Relaxed structures: PtNiGeSi

Films of PtNiGeSi were cut with (010) or (110) faces. Each has the bulk's composition, and bare surfaces. Indices refer to the conventional cell of the ordered crystal (Pmc21). The in-plane lattice was held at the bulk's, and all atoms relaxed.

The (110) surface of PtNiGeSi (Pmc21), 9.1 Å film, relaxed in PBEsol (VASP):
24
Lattice="5.4137 0 0 0 6.8635 0 0 0 21.2229" pbc="T T F"
Ge 4.532 0.166 6.562
Si 3.713 3.914 6.812
Pt 0 2.411 7.465
Pt 2.739 1.684 7.565
Ni 2.767 5.82 7.668
Ni 5.294 5.233 8.002
Si 1.062 0.277 8.475
Ge 1.712 3.857 8.468
Ge 4.31 1.761 9.593
Si 3.677 5.435 9.696
Pt 5.375 3.918 10.456
Ni 0.008 6.773 10.522
Ni 2.715 0.432 10.701
Pt 2.668 3.287 10.767
Si 0.971 1.77 11.527
Ge 1.603 5.444 11.63
Si 3.768 0.065 12.748
Ge 4.419 3.348 12.754
Ni 2.587 1.972 13.221
Ni 0.06 1.385 13.555
Pt 0.032 5.521 13.658
Pt 2.706 4.795 13.758
Si 1.006 3.291 14.411
Ge 1.826 0.176 14.661
